Relaxed structures: Ag2HgGeSSe3

In Ag2HgGeSSe3, one Ge atom in 4 was replaced by Ga, Sn or Bi. All runs used one cell of 32 atoms, in which the atoms and the lattice relaxed.

Ag2HgGeSSe3 (Cm), relaxed in r2SCAN:
{"group": "Cm", "cell": {"a": 8.241, "b": 8.306, "c": 7.236, "beta": 124.27}, "sites": [["Ag", "4b", 0.0161, 0.2286, 0.9991], ["Ge", "2a", 0.496, 0.5, 0.5175], ["Hg", "2a", 0.4788, 0, 0.5092], ["S", "2a", 0.3774, 0.5, 0.7288], ["Se", "2a", 0.347, 0, 0.7714], ["Se", "4b", 0.3954, 0.2732, 0.2739]]}

Ga substituting for Ge in Ag2HgGeSSe3 (Cm), 1 in 4, relaxed in r2SCAN:
32
Lattice="0 8.2936 0 -8.1596 4.1468 6.0298 8.2276 -4.1468 6.0005" pbc="T T T"
Se 0.264 4.147 1.406
S -0.122 8.294 1.637
Hg 2.274 0 2.882
Hg -1.924 4.147 2.948
Ge 2.139 4.147 2.904
Ge -1.96 8.294 2.909
Se -2.073 1.877 4.384
Se 2.044 2.249 4.353
Se 2.044 6.044 4.353
Se -2.073 6.417 4.384
Ag 8.165 -2.254 6.006
Ag 4.074 -1.912 5.999
Ag 4.074 1.912 5.999
Ag -0.029 2.188 6.009
Ag 8.165 2.254 6.006
Ag -0.029 6.106 6.009
Ag -4.161 6.419 6.049
Ag -4.161 10.168 6.049
Se -3.792 4.147 7.351
Se 4.399 4.147 7.418
Se 0.275 0 7.461
S -0.075 4.147 7.533
S 3.983 0 7.614
S -4.179 8.294 7.673
Hg 2.131 4.147 8.84
Ge 2.166 0 8.927
Ga -1.906 4.147 8.879
Hg -1.837 8.294 9.182
Se 2.074 1.9 10.366
Se -2.01 2.29 10.419
Se -2.01 6.004 10.419
Se 2.074 6.394 10.366

Ga substituting for Ge in Ag2HgGeSSe3 (Cm), 1 in 4, relaxed in PBEsol:
32
Lattice="0 8.2782 0 -8.1061 4.1391 5.9161 8.1671 -4.1391 5.8784" pbc="T T T"
Se 0.237 4.139 1.356
S -0.114 8.278 1.553
Hg 2.195 0 2.813
Hg -1.953 4.139 2.872
Ge 2.127 4.139 2.854
Ge -1.949 8.278 2.864
Se -2.041 1.899 4.331
Se 2.047 2.224 4.301
Se 2.047 6.054 4.301
Se -2.041 6.379 4.331
Ag 8.121 -2.224 5.894
Ag 4.066 -1.931 5.895
Ag 4.066 1.931 5.895
Ag -0.004 2.182 5.897
Ag 8.121 2.224 5.894
Ag -0.004 6.096 5.897
Ag -4.104 6.367 5.928
Ag -4.104 10.189 5.928
Se -3.795 4.139 7.213
Se 0.243 0 7.279
Se 4.329 4.139 7.26
S 3.96 0 7.413
S -0.082 4.139 7.358
S -4.148 8.278 7.454
Ga -1.903 4.139 8.734
Hg 2.08 4.139 8.684
Ge 2.139 0 8.755
Hg -1.904 8.278 8.916
Se 2.061 1.916 10.198
Se -1.992 2.251 10.24
Se -1.992 6.028 10.24
Se 2.061 6.362 10.198

Sn substituting for Ge in Ag2HgGeSSe3 (Cm), 1 in 4, relaxed in r2SCAN:
32
Lattice="0 8.3525 0 -8.2252 4.1762 6.0284 8.3059 -4.1762 6.0159" pbc="T T T"
Ag -0.064 1.917 0.062
Ag -0.064 6.435 0.062
Se 0.315 4.176 1.42
S -0.114 8.352 1.661
Hg 2.253 0 2.928
Ge 2.206 4.176 2.904
Ge -1.952 8.352 2.93
Hg -1.866 4.176 2.984
Se 2.085 2.277 4.35
Se 2.085 6.076 4.35
Se -2.1 1.89 4.384
Se -2.1 6.463 4.384
Se 6.171 -1.992 4.479
Se 6.171 1.992 4.479
Ag -0.032 2.201 5.962
Ag -0.032 6.152 5.962
Ag -4.248 6.488 5.983
Ag -4.248 10.217 5.983
Ag 4.029 -1.92 6.083
Ag 4.029 1.92 6.083
Se -3.895 4.176 7.294
Se 0.328 0 7.42
Se 4.5 4.176 7.433
S 0.05 4.176 7.5
S -4.191 8.352 7.644
S 4.042 0 7.671
Ge 2.197 0 8.936
Sn -1.911 4.176 8.921
Hg 2.293 4.176 8.915
Hg -1.82 8.352 8.999
Se 2.045 1.908 10.365
Se 2.045 6.445 10.365

Sn substituting for Ge in Ag2HgGeSSe3 (Cm), 1 in 4, relaxed in PBEsol:
32
Lattice="0 8.3349 0 -8.1741 4.1674 5.9077 8.2533 -4.1674 5.894" pbc="T T T"
Ag -0.034 1.935 0.071
Ag -0.034 6.4 0.071
Se 0.267 4.167 1.377
S -0.113 8.335 1.576
Hg 2.177 0 2.856
Hg -1.937 4.167 2.898
Ge 2.176 4.167 2.853
Ge -1.95 8.335 2.882
Se -2.056 1.909 4.33
Se 2.102 2.25 4.296
Se 2.102 6.085 4.296
Se -2.056 6.426 4.33
Se 6.157 -2.012 4.417
Se 6.157 2.012 4.417
Ag 0.015 2.18 5.851
Ag 0.015 6.155 5.851
Ag -4.173 6.441 5.86
Ag -4.173 10.228 5.86
Ag 4.056 -1.94 5.97
Ag 4.056 1.94 5.97
Se -3.912 4.167 7.129
Se 0.278 0 7.252
S 0.044 4.167 7.299
Se 4.425 4.167 7.277
S -4.174 8.335 7.423
S 4.011 0 7.462
Sn -1.915 4.167 8.749
Hg 2.211 4.167 8.735
Ge 2.163 0 8.763
Hg -1.906 8.335 8.779
Se 2.049 1.923 10.195
Se 2.049 6.412 10.195

Bi substituting for Ge in Ag2HgGeSSe3 (Cm), 1 in 4, relaxed in r2SCAN:
32
Lattice="0 8.3593 0 -8.2762 4.1796 6.0731 8.3442 -4.1796 6.042" pbc="T T T"
Ag -0.077 1.918 0.098
Ag -0.077 6.441 0.098
Se 0.309 4.18 1.464
S -0.114 8.359 1.71
Hg 2.293 0 2.866
Ge 2.232 4.18 2.916
Ge -1.953 8.359 2.975
Hg -1.851 4.18 3.065
Se 2.152 2.255 4.341
Se 2.152 6.104 4.341
Se -2.123 1.884 4.438
Se -2.123 6.475 4.438
Se 6.162 -2.076 4.612
Se 6.162 2.076 4.612
Ag 0.027 2.157 5.919
Ag 0.027 6.202 5.919
Ag -4.339 6.527 5.986
Ag -4.339 10.192 5.986
Ag 4.033 -1.912 6.177
Ag 4.033 1.912 6.177
Se -4.008 4.18 7.203
S 0.216 4.18 7.354
Se 0.274 0 7.488
Se 4.541 4.18 7.502
S -4.222 8.359 7.691
S 4.016 0 7.772
Bi -1.875 4.18 8.938
Hg 2.293 4.18 8.9
Ge 2.151 0 9.007
Hg -1.834 8.359 9.111
Se 1.986 1.931 10.41
Se 1.986 6.428 10.41

Bi substituting for Ge in Ag2HgGeSSe3 (Cm), 1 in 4, relaxed in PBEsol:
32
Lattice="0 8.3475 0 -8.2166 4.1737 5.9503 8.2811 -4.1737 5.9157" pbc="T T T"
Ag -0.049 1.94 0.1
Ag -0.049 6.407 0.1
Se 0.255 4.174 1.414
S -0.11 8.347 1.614
Hg 2.213 0 2.804
Ge 2.193 4.174 2.862
Ge -1.945 8.347 2.92
Hg -1.946 4.174 2.957
Se 2.16 2.231 4.285
Se 2.16 6.116 4.285
Se -2.065 1.906 4.376
Se -2.065 6.442 4.376
Se 6.14 -2.094 4.537
Se 6.14 2.094 4.537
Ag 0.068 2.13 5.824
Ag 0.068 6.218 5.824
Ag -4.23 6.48 5.857
Ag -4.23 10.215 5.857
Ag 4.048 -1.938 6.057
Ag 4.048 1.938 6.057
Se -4.02 4.174 7.047
S 0.209 4.174 7.156
Se 0.221 0 7.323
Se 4.452 4.174 7.349
S -4.205 8.347 7.461
S 3.984 0 7.551
Hg 2.205 4.174 8.743
Ge 2.116 0 8.832
Bi -1.875 4.174 8.757
Hg -1.956 8.347 8.875
Se 1.997 1.944 10.244
Se 1.997 6.404 10.244
